Relaxed structures: CdGeP2

The Ge and Cd atoms of CdGeP2 were arranged in different patterns on the sites that they share. All patterns used one cell of 16 atoms with 8 of these sites, and the atoms and the lattice relaxed.

CdGeP2 (I-42d), I-42d order, relaxed in PBEsol (Quantum ESPRESSO):
{"group": "I-42d", "cell": {"a": 5.716, "c": 10.84}, "sites": [["Cd", "4a", 0, 0, 0], ["Ge", "4b", 0, 0, 0.5], ["P", "8d", 0.2197, 0.25, 0.625]]}

CdGeP2 (Cm), relaxed in PBEsol (Quantum ESPRESSO):
{"group": "Cm", "cell": {"a": 6.961, "b": 3.997, "c": 6.946, "beta": 109.55}, "sites": [["Cd", "2a", 0.0041, 0, 0.0116], ["Ge", "2a", 0.494, 0, 0.4818], ["P", "2a", 0.3735, 0.5, 0.6193], ["P", "2a", 0.3784, 0, 0.1373]]}

CdGeP2 (Amm2), relaxed in PBEsol (Quantum ESPRESSO):
{"group": "Amm2", "cell": {"a": 8.016, "b": 7.951, "c": 11.376}, "sites": [["Cd", "4c", 0.2589, 0, 0.9975], ["Cd", "4d", 0, 0.2394, 0.7548], ["Ge", "4c", 0.2542, 0, 0.5061], ["Ge", "4e", 0.5, 0.2313, 0.7395], ["P", "2a", 0, 0, 0.3929], ["P", "2a", 0, 0, 0.8883], ["P", "2b", 0.5, 0, 0.3649], ["P", "2b", 0.5, 0, 0.8616], ["P", "8f", 0.2609, 0.243, 0.6241]]}
